Relaxed structures from a DFT study of O on N's site in BN (P63/mmc)

They can include metastable forms and reference structures, such as a clean host or a free molecule. Learned potentials proposed many of the starting structures, and made any amorphous part.

A periodic cell (B48N47O, net moment 1 μB), relaxed in HSE06:
96
Lattice="3.7508 -6.4965 6.5286 -7.5016 0 6.5286 -5.001 -8.662 0" pbc="T T T"
N -4.994 -5.755 1.471
B -4.996 -7.192 1.62
B -2.497 -7.203 1.642
N -2.497 -5.762 1.616
B -3.748 -5.039 1.562
B -1.247 -5.041 1.64
N -3.744 -3.594 1.604
N -1.244 -3.597 1.649
B -2.494 -2.874 1.643
B -3.745 -9.368 1.664
N -6.244 -7.926 1.66
N -3.747 -7.924 1.655
B 0.006 -2.874 1.66
N -2.495 -1.43 1.665
N 0.006 -1.429 1.673
B -1.244 -0.707 1.667
B -5.034 -5.777 4.564
B -3.781 -12.298 4.923
N -5.033 -11.576 4.939
N -2.532 -11.573 4.912
B -2.529 -10.136 4.928
N -8.782 -9.408 4.933
N -1.288 -9.406 4.916
B -8.778 -7.967 4.926
B -1.293 -7.964 4.92
N -7.514 -7.243 4.936
N -2.557 -7.242 4.93
N -0.043 -7.242 4.92
B -7.527 -5.782 4.92
B -2.543 -5.782 4.924
B -0.035 -5.798 4.93
N -6.293 -5.078 4.875
N -3.777 -5.078 4.88
N -1.282 -5.076 4.944
N 1.217 -5.077 4.921
B -6.287 -3.644 4.914
B -3.785 -3.645 4.922
B -1.286 -3.635 4.944
N -5.034 -2.912 4.903
N -2.532 -2.912 4.948
B -5.036 -1.475 4.917
B -7.542 -10.138 4.951
B -5.035 -10.143 4.961
N -6.28 -9.411 4.974
N -3.789 -9.411 4.961
B -6.303 -7.989 4.99
B -3.768 -7.989 4.979
O -5.036 -7.299 5.05
N -3.744 -12.258 8.149
B -2.49 -11.537 8.095
N -2.495 -10.092 8.131
B -1.244 -9.371 8.146
B -3.742 -13.7 8.175
N -6.245 -12.259 8.187
B -7.496 -11.538 8.188
B -4.993 -11.538 8.174
N -9.997 -10.092 8.196
N -7.497 -10.093 8.191
N -4.995 -10.093 8.173
B -8.747 -9.37 8.192
B -6.246 -9.373 8.185
B -3.743 -9.372 8.165
N -8.747 -7.927 8.188
N -6.246 -7.928 8.177
N -3.745 -7.927 8.169
N -1.243 -7.926 8.172
B -7.497 -7.204 8.184
B -4.995 -7.204 8.183
B -2.493 -7.205 8.178
B 0.006 -7.204 8.186
N -7.497 -5.762 8.181
N -4.995 -5.763 8.183
N -2.495 -5.762 8.183
N 0.007 -5.76 8.19
B -6.245 -5.041 8.177
B -3.746 -5.04 8.178
B -1.244 -5.041 8.186
N -6.247 -3.597 8.186
N -3.746 -3.596 8.185
B -4.996 -2.875 8.188
B -7.53 -14.463 11.441
N -8.782 -13.74 11.434
N -6.276 -13.739 11.444
B -8.781 -12.298 11.441
B -6.282 -12.294 11.446
N -7.534 -11.572 11.434
B -7.534 -10.129 11.44
N -6.288 -9.405 11.442
B -6.289 -7.963 11.446
N -5.037 -7.241 11.447
N -2.533 -7.243 11.446
B -5.033 -5.799 11.442
N -5.036 -11.571 11.459
B -5.035 -10.127 11.453
N -3.786 -9.407 11.459
B -3.786 -7.966 11.451

A periodic cell (B48N47O, net moment 1 μB), relaxed in HSE06:
96
Lattice="3.7508 -6.4965 6.5286 -7.5016 0 6.5286 -5.001 -8.662 0" pbc="T T T"
B -3.751 -9.383 1.625
N -6.252 -7.94 1.629
N -3.752 -7.939 1.617
B -5 -7.218 1.619
B -2.501 -7.219 1.625
N -5.002 -5.774 1.632
N -2.501 -5.774 1.619
B -3.75 -5.052 1.625
B -1.25 -5.053 1.62
N -3.751 -3.609 1.635
N -1.251 -3.609 1.617
B -2.501 -2.887 1.625
B 0 -2.887 1.619
N -2.502 -1.444 1.625
N -0.001 -1.444 1.619
B -1.251 -0.723 1.619
N -4.996 -11.549 4.847
B -6.277 -7.942 4.82
N -7.498 -7.212 4.848
O -5.05 -7.186 4.75
B -5.009 -5.746 4.824
B -3.747 -12.274 4.862
N -2.499 -11.552 4.863
B -7.497 -10.103 4.881
B -4.98 -10.105 4.863
B -2.504 -10.104 4.876
N -8.745 -9.38 4.892
N -6.241 -9.366 4.865
N -3.75 -9.394 4.907
N -1.247 -9.382 4.9
B -8.756 -7.94 4.882
B -1.251 -7.934 4.881
N -2.489 -7.209 4.912
N 0.006 -7.213 4.871
B -7.509 -5.767 4.86
B -2.488 -5.789 4.868
B 0.006 -5.773 4.866
N -6.252 -5.053 4.854
N -3.757 -5.064 4.869
N -1.246 -5.052 4.85
N 1.259 -5.055 4.879
B -6.251 -3.6 4.892
B -3.748 -3.608 4.885
B -1.24 -3.612 4.855
N -4.998 -2.888 4.898
N -2.494 -2.887 4.878
B -4.996 -1.442 4.905
B -3.715 -7.959 5.233
N -10.003 -10.105 8.15
N -8.752 -7.94 8.15
N -6.251 -3.61 8.148
B -3.753 -13.714 8.153
N -6.252 -12.271 8.154
N -3.752 -12.271 8.161
B -7.502 -11.549 8.156
B -5.002 -11.547 8.166
B -2.502 -11.547 8.168
N -7.502 -10.105 8.156
N -5.002 -10.105 8.198
N -2.501 -10.105 8.206
B -8.752 -9.383 8.154
B -6.251 -9.383 8.184
B -1.251 -9.383 8.193
N -6.25 -7.94 8.187
N -1.252 -7.941 8.207
B -7.5 -7.219 8.165
B -4.994 -7.222 8.233
B -0.003 -7.219 8.169
N -7.501 -5.775 8.15
N -5.001 -5.776 8.188
N -2.502 -5.775 8.201
N -0.001 -5.775 8.162
B -6.25 -5.054 8.163
B -3.751 -5.054 8.185
B -1.252 -5.053 8.167
N -3.751 -3.609 8.156
B -5.001 -2.887 8.154
B -3.751 -9.379 8.251
B -2.504 -7.22 8.255
N -3.749 -7.942 8.359
B -7.501 -14.436 11.436
N -8.746 -13.713 11.429
N -6.248 -13.714 11.425
B -8.752 -12.268 11.413
B -6.253 -12.27 11.422
N -7.498 -11.549 11.422
N -5 -11.547 11.419
B -7.503 -10.102 11.427
B -5 -10.101 11.432
N -6.247 -9.383 11.431
N -3.747 -9.382 11.443
B -6.25 -7.938 11.425
B -3.747 -7.936 11.44
N -4.997 -7.219 11.443
N -2.493 -7.218 11.447
B -4.995 -5.776 11.426

A periodic cell (B48N47O, net moment 1 μB), relaxed in DD-RSH-CAM:
96
Lattice="3.7508 -6.4965 6.5286 -7.5016 0 6.5286 -5.001 -8.662 0" pbc="T T T"
N -4.994 -5.756 1.477
N -6.244 -7.926 1.649
N -3.747 -7.924 1.647
B -4.996 -7.193 1.611
B -2.497 -7.203 1.639
N -2.497 -5.762 1.617
B -3.749 -5.039 1.568
B -1.247 -5.041 1.639
N -3.745 -3.593 1.607
N -1.244 -3.597 1.648
B -2.494 -2.875 1.641
B -3.745 -9.368 1.658
B 0.006 -2.873 1.657
N -2.496 -1.43 1.659
N 0.006 -1.429 1.666
B -1.244 -0.707 1.659
B -5.035 -5.774 4.574
B -3.781 -12.298 4.924
N -5.033 -11.576 4.939
N -2.532 -11.574 4.914
B -7.541 -10.137 4.948
B -2.529 -10.136 4.929
N -8.781 -9.408 4.932
N -1.288 -9.407 4.918
B -8.776 -7.966 4.926
B -1.294 -7.965 4.922
N -7.511 -7.243 4.937
N -2.559 -7.243 4.933
N -0.044 -7.243 4.92
B -7.526 -5.782 4.923
B -2.544 -5.782 4.928
B -0.036 -5.799 4.929
N -6.294 -5.075 4.891
N -3.775 -5.076 4.894
N -1.282 -5.076 4.942
N 1.217 -5.077 4.921
B -6.287 -3.643 4.92
B -3.785 -3.644 4.927
B -1.287 -3.635 4.943
N -5.034 -2.912 4.908
N -2.532 -2.911 4.948
B -5.036 -1.474 4.918
B -5.035 -10.143 4.958
N -6.28 -9.41 4.969
N -3.789 -9.411 4.958
B -6.298 -7.989 4.986
B -3.772 -7.99 4.979
O -5.035 -7.305 5.05
N -3.744 -12.258 8.148
B -2.489 -11.538 8.099
N -2.495 -10.092 8.134
B -1.244 -9.371 8.148
B -3.742 -13.7 8.17
N -6.245 -12.259 8.185
B -7.496 -11.538 8.187
B -4.993 -11.537 8.172
N -9.997 -10.092 8.194
N -7.497 -10.093 8.189
N -4.995 -10.093 8.172
B -8.747 -9.37 8.189
B -6.246 -9.372 8.183
B -3.743 -9.372 8.165
N -8.747 -7.926 8.185
N -6.246 -7.928 8.176
N -3.745 -7.927 8.169
N -1.243 -7.927 8.171
B -7.497 -7.204 8.183
B -4.995 -7.204 8.184
B -2.493 -7.205 8.177
B 0.006 -7.203 8.183
N -7.497 -5.762 8.181
N -4.995 -5.763 8.188
N -2.495 -5.762 8.183
N 0.007 -5.76 8.186
B -6.244 -5.041 8.179
B -3.746 -5.039 8.18
B -1.244 -5.04 8.184
N -6.247 -3.597 8.187
N -3.746 -3.595 8.187
B -4.997 -2.875 8.189
B -7.529 -14.463 11.441
N -8.781 -13.741 11.435
N -6.275 -13.74 11.444
B -8.781 -12.298 11.443
B -6.282 -12.294 11.447
N -7.534 -11.572 11.436
B -7.534 -10.129 11.442
N -6.288 -9.405 11.443
B -6.29 -7.963 11.446
N -5.038 -7.241 11.446
N -2.533 -7.243 11.445
B -5.033 -5.799 11.442
N -5.036 -11.571 11.459
B -5.034 -10.127 11.453
N -3.787 -9.406 11.459
B -3.786 -7.966 11.45

A periodic cell (B48N47O, net moment 1 μB), relaxed in DD-RSH-CAM:
96
Lattice="3.7508 -6.4965 6.5286 -7.5016 0 6.5286 -5.001 -8.662 0" pbc="T T T"
B -3.751 -9.383 1.625
N -6.252 -7.94 1.631
N -3.752 -7.94 1.616
B -4.999 -7.219 1.62
B -2.501 -7.219 1.626
N -5.002 -5.775 1.636
N -2.502 -5.774 1.621
B -3.75 -5.052 1.628
B -1.251 -5.053 1.624
N -3.752 -3.609 1.638
N -1.251 -3.609 1.62
B -2.501 -2.887 1.627
B 0 -2.887 1.621
N -2.502 -1.444 1.628
N -0.001 -1.444 1.62
B -1.251 -0.723 1.621
B -6.275 -7.937 4.827
O -5.054 -7.184 4.761
B -5.013 -5.751 4.83
B -3.744 -12.271 4.868
N -4.998 -11.551 4.854
N -2.495 -11.551 4.868
B -7.493 -10.1 4.88
B -4.976 -10.107 4.866
B -2.506 -10.103 4.875
N -8.745 -9.383 4.89
N -6.236 -9.363 4.865
N -3.75 -9.39 4.9
N -1.248 -9.382 4.896
B -8.755 -7.942 4.882
B -1.252 -7.932 4.88
N -7.499 -7.212 4.854
N -2.492 -7.211 4.905
N 0.007 -7.217 4.874
B -7.51 -5.767 4.865
B -2.485 -5.791 4.87
B 0.006 -5.776 4.871
N -6.252 -5.053 4.859
N -3.758 -5.071 4.868
N 1.255 -5.052 4.88
N -1.244 -5.05 4.857
B -6.248 -3.6 4.889
B -3.749 -3.614 4.882
B -1.244 -3.61 4.86
N -4.995 -2.888 4.894
N -2.499 -2.884 4.878
B -4.998 -1.442 4.9
B -3.714 -7.959 5.235
N -10.002 -10.106 8.149
B -3.753 -13.714 8.157
N -6.252 -12.271 8.16
N -3.752 -12.271 8.166
B -7.502 -11.549 8.161
B -5.002 -11.547 8.17
B -2.502 -11.547 8.171
N -7.501 -10.106 8.159
N -5.001 -10.105 8.197
N -2.501 -10.106 8.203
B -8.752 -9.384 8.155
B -6.25 -9.383 8.183
B -3.751 -9.379 8.239
B -1.252 -9.383 8.19
N -8.752 -7.941 8.152
N -6.25 -7.94 8.186
N -1.251 -7.94 8.204
B -7.501 -7.219 8.168
B -4.994 -7.222 8.225
B -2.504 -7.221 8.241
B -0.002 -7.219 8.171
N -7.502 -5.775 8.155
N -5.001 -5.776 8.186
N -2.502 -5.775 8.199
N -0.001 -5.774 8.166
B -6.25 -5.054 8.166
B -3.75 -5.054 8.184
B -1.253 -5.053 8.171
N -6.252 -3.61 8.151
N -3.751 -3.61 8.16
B -5.001 -2.887 8.156
N -3.749 -7.941 8.334
B -7.498 -14.436 11.431
N -8.747 -13.716 11.426
N -6.246 -13.713 11.424
B -8.75 -12.272 11.414
B -6.253 -12.269 11.421
N -7.499 -11.548 11.422
N -5 -11.546 11.418
B -7.504 -10.101 11.425
B -5.001 -10.1 11.428
N -6.248 -9.381 11.428
N -3.746 -9.384 11.435
B -6.247 -7.936 11.423
B -3.747 -7.938 11.432
N -4.995 -7.217 11.436
N -2.495 -7.218 11.438
B -4.998 -5.773 11.423

A periodic cell (B48N47O, charge +1), relaxed in HSE06:
96
Lattice="3.7508 -6.4965 6.5286 -7.5016 0 6.5286 -5.001 -8.662 0" pbc="T T T"
B -3.75 -9.386 1.639
B -5.001 -7.219 1.64
B -2.499 -7.218 1.637
N -2.501 -5.775 1.638
B -3.75 -5.052 1.638
B -1.25 -5.052 1.632
N -3.751 -3.609 1.635
N -1.25 -3.609 1.634
B -2.5 -2.887 1.634
B 0 -2.888 1.634
N -2.5 -1.444 1.637
N 0 -1.444 1.641
B -1.25 -0.724 1.64
N -6.251 -7.94 1.653
N -3.751 -7.94 1.652
N -5.001 -5.775 1.651
B -3.747 -12.27 4.895
N -5 -11.544 4.893
N -2.5 -11.544 4.896
B -7.507 -10.106 4.891
B -5 -10.111 4.892
B -2.493 -10.106 4.895
N -8.747 -9.381 4.892
N -6.243 -9.372 4.89
N -3.757 -9.371 4.893
N -1.251 -9.381 4.895
B -6.288 -7.959 4.889
B -3.714 -7.957 4.893
B -8.756 -7.942 4.893
B -1.243 -7.943 4.895
N -7.489 -7.215 4.892
O -4.999 -7.216 4.891
N -2.511 -7.214 4.894
N -0.002 -7.216 4.894
B -7.509 -5.768 4.893
B -2.492 -5.769 4.894
B 0.003 -5.773 4.895
B -5 -5.729 4.891
N -6.246 -5.062 4.891
N -3.753 -5.061 4.892
N -1.252 -5.05 4.894
N 1.25 -5.049 4.895
B -6.25 -3.601 4.893
B -3.752 -3.6 4.892
B -1.249 -3.606 4.893
N -4.999 -2.887 4.892
N -2.5 -2.885 4.891
B -5.002 -1.44 4.893
N -6.251 -7.94 8.14
N -3.751 -7.94 8.14
N -5.001 -5.775 8.141
B -3.752 -13.715 8.168
N -6.251 -12.271 8.159
N -3.751 -12.271 8.168
B -7.501 -11.55 8.158
B -5.002 -11.55 8.16
B -2.501 -11.549 8.165
N -10.002 -10.106 8.164
N -7.502 -10.106 8.156
N -5.001 -10.106 8.153
N -2.501 -10.106 8.16
B -8.752 -9.384 8.16
B -6.252 -9.385 8.153
B -3.751 -9.385 8.154
B -1.25 -9.384 8.16
N -8.752 -7.94 8.161
N -1.25 -7.94 8.158
B -7.502 -7.218 8.155
B -5.001 -7.218 8.152
B -2.498 -7.218 8.154
B 0.001 -7.218 8.163
N -7.502 -5.775 8.154
N -2.5 -5.775 8.153
N 0 -5.775 8.165
B -6.252 -5.052 8.155
B -3.749 -5.052 8.154
B -1.249 -5.052 8.16
N -6.251 -3.61 8.158
N -3.751 -3.61 8.156
B -5.001 -2.888 8.16
B -7.503 -14.434 11.424
N -8.752 -13.712 11.426
N -6.246 -13.716 11.425
B -8.748 -12.269 11.425
B -6.252 -12.272 11.425
N -7.498 -11.547 11.426
N -4.998 -11.549 11.424
B -7.497 -10.105 11.424
B -4.999 -10.102 11.423
N -6.248 -9.383 11.423
N -3.746 -9.385 11.421
B -6.249 -7.939 11.423
B -3.748 -7.938 11.422
N -4.999 -7.218 11.421
N -2.496 -7.216 11.423
B -5 -5.774 11.424

A periodic cell (B48N47O, atomic moments summing to 0.5 μB), relaxed in HSE06:
96
Lattice="3.7508 -6.4965 6.5286 -7.5016 0 6.5286 -5.001 -8.662 0" pbc="T T T"
N -4.994 -5.755 1.465
B -4.996 -7.192 1.619
B -2.497 -7.203 1.641
N -2.497 -5.762 1.613
B -3.748 -5.039 1.558
B -1.247 -5.041 1.639
N -3.744 -3.594 1.6
N -1.244 -3.597 1.649
B -2.494 -2.874 1.642
B -3.745 -9.367 1.666
N -6.244 -7.925 1.661
N -3.747 -7.924 1.655
B 0.006 -2.874 1.661
N -2.495 -1.43 1.666
N 0.006 -1.429 1.676
B -1.244 -0.707 1.669
B -5.034 -5.779 4.561
B -3.781 -12.298 4.924
N -5.033 -11.575 4.942
N -2.532 -11.573 4.912
B -2.529 -10.135 4.929
N -8.782 -9.408 4.935
N -1.288 -9.406 4.916
B -8.778 -7.966 4.927
B -1.292 -7.964 4.921
N -7.515 -7.243 4.938
N -2.556 -7.242 4.931
N -0.043 -7.242 4.92
B -7.527 -5.782 4.919
B -2.543 -5.782 4.924
B -0.035 -5.798 4.931
N -6.292 -5.078 4.872
N -3.777 -5.078 4.877
N -1.282 -5.076 4.946
N 1.217 -5.077 4.921
B -6.287 -3.644 4.913
B -3.786 -3.645 4.921
B -1.286 -3.635 4.946
N -5.034 -2.912 4.902
B -5.036 -1.475 4.917
B -7.542 -10.138 4.954
B -5.035 -10.142 4.965
N -6.28 -9.411 4.98
N -3.789 -9.41 4.964
B -6.303 -7.989 4.993
B -3.768 -7.989 4.982
N -2.532 -2.912 4.951
O -5.036 -7.298 5.051
N -3.744 -12.257 8.146
B -2.489 -11.537 8.091
N -2.494 -10.092 8.127
B -1.243 -9.371 8.143
B -3.742 -13.7 8.176
N -6.245 -12.259 8.188
B -7.496 -11.538 8.189
B -4.993 -11.538 8.173
N -9.997 -10.092 8.198
N -7.497 -10.094 8.191
N -4.995 -10.093 8.173
B -8.747 -9.37 8.193
B -6.246 -9.373 8.185
B -3.743 -9.372 8.163
N -8.747 -7.927 8.188
N -6.246 -7.928 8.176
N -3.745 -7.927 8.168
N -1.243 -7.926 8.172
B -7.497 -7.204 8.184
B -4.995 -7.204 8.182
B -2.493 -7.205 8.177
B 0.007 -7.204 8.187
N -7.497 -5.762 8.181
N -4.995 -5.763 8.183
N -2.495 -5.762 8.183
N 0.007 -5.76 8.192
B -6.245 -5.041 8.176
B -3.746 -5.04 8.178
B -1.244 -5.041 8.187
N -6.247 -3.597 8.186
N -3.746 -3.596 8.186
B -4.997 -2.875 8.189
B -7.53 -14.463 11.441
N -8.782 -13.74 11.433
N -6.276 -13.739 11.443
B -8.781 -12.298 11.44
B -6.282 -12.294 11.445
N -7.534 -11.572 11.432
B -7.534 -10.129 11.439
N -6.288 -9.405 11.441
B -6.289 -7.963 11.446
N -5.037 -7.241 11.447
N -2.533 -7.243 11.446
B -5.033 -5.799 11.442
N -5.036 -11.571 11.459
B -5.035 -10.127 11.452
N -3.786 -9.407 11.46
B -3.785 -7.966 11.451

A periodic cell (B48N47O, charge -1), relaxed in HSE06:
96
Lattice="3.7508 -6.4965 6.5286 -7.5016 0 6.5286 -5.001 -8.662 0" pbc="T T T"
N -4.989 -5.73 1.528
B -3.751 -5.035 1.532
N -3.729 -3.58 1.481
B -1.25 -5.048 1.641
N -1.238 -3.596 1.649
B -2.482 -2.861 1.606
N -2.494 -5.766 1.651
B 0.006 -2.86 1.744
N -2.48 -1.418 1.701
B -2.516 -7.215 1.816
B -3.752 -9.323 1.926
N 0.007 -1.421 1.891
B -1.236 -0.661 1.901
N -6.255 -7.9 2.078
N -3.737 -7.898 2.094
B -5 -6.998 2.421
B -5.029 -5.923 4.062
N -6.272 -5.107 4.478
N -3.795 -5.106 4.493
B -6.275 -3.669 4.643
B -3.798 -3.672 4.665
N -5.035 -2.915 4.676
B -7.501 -5.786 4.755
B -2.569 -5.787 4.767
N -2.551 -2.925 4.847
B -5.035 -1.475 4.818
B -7.553 -10.146 4.93
N -8.787 -9.404 4.908
B -8.772 -7.955 4.934
B -1.301 -7.946 4.948
N -0.044 -7.226 4.926
B -0.044 -5.782 4.932
N -1.302 -5.074 4.886
B -1.297 -3.634 4.896
B -3.784 -12.288 4.966
N -5.042 -11.575 4.971
N -2.531 -11.564 4.959
B -5.042 -10.141 5.025
B -2.529 -10.125 4.985
N -6.296 -9.426 5.042
N -3.789 -9.415 5.044
N -1.286 -9.391 4.952
N -7.508 -7.236 4.95
N -2.568 -7.233 4.958
N 1.216 -5.067 4.95
B -6.292 -7.995 5.058
B -3.791 -7.988 5.059
O -5.042 -7.341 5.216
N -2.496 -10.089 8
B -1.238 -9.375 8.027
B -4.987 -11.56 8.148
B -2.478 -11.541 8.055
N -4.997 -10.111 8.122
B -3.744 -9.385 8.079
N -3.749 -7.94 8.111
N -1.24 -7.931 8.094
B -5.001 -7.22 8.147
B -2.493 -7.219 8.111
N -2.498 -5.776 8.139
N -6.248 -12.278 8.166
N -3.741 -12.268 8.167
B -7.498 -11.557 8.18
N -7.5 -10.112 8.196
B -8.753 -9.382 8.25
B -6.248 -9.394 8.162
N -8.751 -7.94 8.239
N -6.25 -7.947 8.162
B -7.505 -7.221 8.186
B 0.015 -7.211 8.178
N -7.497 -5.775 8.183
N -5 -5.776 8.171
N 0.01 -5.772 8.204
B -3.75 -5.054 8.159
B -1.239 -5.059 8.16
B -6.25 -5.048 8.188
N -6.249 -3.601 8.228
N -3.752 -3.609 8.18
B -5.003 -2.872 8.233
B -3.723 -13.715 8.325
N -10.007 -10.09 8.297
N -3.77 -9.408 11.321
B -7.526 -14.449 11.443
N -6.272 -13.725 11.45
B -6.269 -12.278 11.442
N -5.016 -11.563 11.383
B -5.023 -10.118 11.366
N -6.278 -9.39 11.415
B -3.778 -7.962 11.387
B -6.287 -7.947 11.437
N -5.031 -7.231 11.437
N -2.529 -7.235 11.397
N -8.777 -13.726 11.456
B -8.776 -12.282 11.487
N -7.525 -11.555 11.453
B -7.53 -10.111 11.453
B -5.028 -5.785 11.464

A periodic cell (B48N47O, atomic moments summing to 0.5 μB), relaxed in HSE06:
96
Lattice="3.7508 -6.4965 6.5286 -7.5016 0 6.5286 -5.001 -8.662 0" pbc="T T T"
B -3.751 -9.383 1.624
N -6.252 -7.94 1.628
N -3.752 -7.939 1.617
B -5 -7.218 1.619
B -2.501 -7.219 1.624
N -5.002 -5.774 1.632
N -2.501 -5.774 1.618
B -3.75 -5.052 1.625
B -1.25 -5.053 1.62
N -3.751 -3.609 1.636
N -1.251 -3.609 1.617
B -2.501 -2.887 1.625
B 0 -2.887 1.619
N -2.502 -1.444 1.625
N -0.001 -1.444 1.619
B -1.251 -0.723 1.619
O -5.049 -7.186 4.75
N -4.996 -11.549 4.844
B -6.277 -7.942 4.817
N -7.498 -7.212 4.846
B -5.009 -5.746 4.822
N -1.246 -5.052 4.848
B -3.747 -12.274 4.861
N -2.499 -11.551 4.862
B -7.497 -10.104 4.879
B -4.98 -10.105 4.861
B -2.504 -10.103 4.875
N -8.745 -9.38 4.892
N -6.241 -9.366 4.863
N -3.75 -9.393 4.907
N -1.247 -9.382 4.9
B -8.755 -7.94 4.881
B -1.251 -7.933 4.88
N -2.49 -7.21 4.912
N 0.006 -7.214 4.87
B -7.509 -5.767 4.859
B -2.488 -5.789 4.866
B 0.006 -5.773 4.865
N -6.251 -5.053 4.852
N -3.757 -5.064 4.867
N 1.259 -5.055 4.877
B -6.251 -3.601 4.892
B -3.748 -3.609 4.883
B -1.24 -3.612 4.853
N -4.998 -2.889 4.898
N -2.494 -2.887 4.876
B -4.996 -1.443 4.906
B -3.716 -7.958 5.235
N -10.003 -10.106 8.149
N -8.752 -7.941 8.15
N -6.252 -3.61 8.147
B -3.753 -13.714 8.153
N -6.252 -12.271 8.154
N -3.752 -12.271 8.162
B -7.502 -11.549 8.156
B -5.002 -11.547 8.166
B -2.502 -11.546 8.169
N -7.502 -10.105 8.156
N -5.002 -10.105 8.201
N -2.501 -10.105 8.209
B -8.752 -9.384 8.153
B -6.251 -9.384 8.186
B -1.251 -9.383 8.195
N -6.25 -7.94 8.189
N -1.252 -7.94 8.21
B -7.5 -7.219 8.166
B -4.994 -7.223 8.237
B -0.003 -7.219 8.17
N -7.501 -5.775 8.15
N -5.001 -5.777 8.19
N -2.502 -5.775 8.204
N -0.001 -5.775 8.162
B -6.25 -5.054 8.164
B -3.751 -5.054 8.187
B -1.252 -5.053 8.168
N -3.751 -3.61 8.157
B -5.001 -2.887 8.153
B -3.751 -9.379 8.255
B -2.504 -7.22 8.259
N -3.749 -7.941 8.363
B -7.501 -14.436 11.437
N -8.747 -13.712 11.429
N -6.248 -13.714 11.425
B -8.752 -12.268 11.412
B -6.253 -12.27 11.422
N -7.498 -11.549 11.421
N -5 -11.547 11.418
B -7.504 -10.102 11.427
B -5 -10.101 11.432
N -6.248 -9.383 11.431
N -3.747 -9.382 11.444
B -6.251 -7.938 11.425
B -3.747 -7.936 11.441
N -4.997 -7.219 11.444
N -2.492 -7.218 11.448
B -4.995 -5.776 11.426

A periodic cell (B48N47O, charge +1), relaxed in DD-RSH-CAM:
96
Lattice="3.7508 -6.4965 6.5286 -7.5016 0 6.5286 -5.001 -8.662 0" pbc="T T T"
B -3.75 -9.386 1.639
B -5.001 -7.219 1.64
B -2.499 -7.218 1.637
N -2.501 -5.775 1.638
B -3.75 -5.052 1.638
B -1.25 -5.052 1.632
N -3.751 -3.609 1.635
N -1.25 -3.609 1.634
B -2.5 -2.887 1.634
B 0 -2.888 1.634
N -2.5 -1.444 1.637
N 0 -1.444 1.641
B -1.25 -0.724 1.64
N -6.251 -7.94 1.653
N -3.751 -7.94 1.652
N -5.001 -5.775 1.651
B -3.747 -12.27 4.895
N -5 -11.544 4.893
N -2.5 -11.544 4.896
B -7.507 -10.106 4.891
B -5 -10.111 4.892
B -2.493 -10.106 4.895
N -8.747 -9.381 4.892
N -6.243 -9.372 4.89
N -3.757 -9.371 4.893
N -1.251 -9.381 4.895
B -6.288 -7.959 4.889
B -3.714 -7.957 4.893
B -8.756 -7.942 4.893
B -1.243 -7.943 4.895
N -7.489 -7.215 4.892
O -4.999 -7.216 4.891
N -2.511 -7.214 4.894
N -0.002 -7.216 4.894
B -7.509 -5.768 4.893
B -2.492 -5.769 4.894
B 0.003 -5.773 4.895
B -5 -5.729 4.891
N -6.246 -5.062 4.891
N -3.753 -5.061 4.892
N -1.252 -5.05 4.894
N 1.25 -5.049 4.895
B -6.25 -3.601 4.893
B -3.752 -3.6 4.892
B -1.249 -3.606 4.893
N -4.999 -2.887 4.892
N -2.5 -2.885 4.891
B -5.002 -1.44 4.893
N -6.251 -7.94 8.14
N -3.751 -7.94 8.14
N -5.001 -5.775 8.141
B -3.752 -13.715 8.168
N -6.251 -12.271 8.159
N -3.751 -12.271 8.168
B -7.501 -11.55 8.158
B -5.002 -11.55 8.16
B -2.501 -11.549 8.165
N -10.002 -10.106 8.164
N -7.502 -10.106 8.156
N -5.001 -10.106 8.153
N -2.501 -10.106 8.16
B -8.752 -9.384 8.16
B -6.252 -9.385 8.153
B -3.751 -9.385 8.154
B -1.25 -9.384 8.16
N -8.752 -7.94 8.161
N -1.25 -7.94 8.158
B -7.502 -7.218 8.155
B -5.001 -7.218 8.152
B -2.498 -7.218 8.154
B 0.001 -7.218 8.163
N -7.502 -5.775 8.154
N -2.5 -5.775 8.153
N 0 -5.775 8.165
B -6.252 -5.052 8.155
B -3.749 -5.052 8.154
B -1.249 -5.052 8.16
N -6.251 -3.61 8.158
N -3.751 -3.61 8.156
B -5.001 -2.888 8.16
B -7.503 -14.434 11.424
N -8.752 -13.712 11.426
N -6.246 -13.716 11.425
B -8.748 -12.269 11.425
B -6.252 -12.272 11.425
N -7.498 -11.547 11.426
N -4.998 -11.549 11.424
B -7.497 -10.105 11.424
B -4.999 -10.102 11.423
N -6.248 -9.383 11.423
N -3.746 -9.385 11.421
B -6.249 -7.939 11.423
B -3.748 -7.938 11.422
N -4.999 -7.218 11.421
N -2.496 -7.216 11.423
B -5 -5.774 11.424
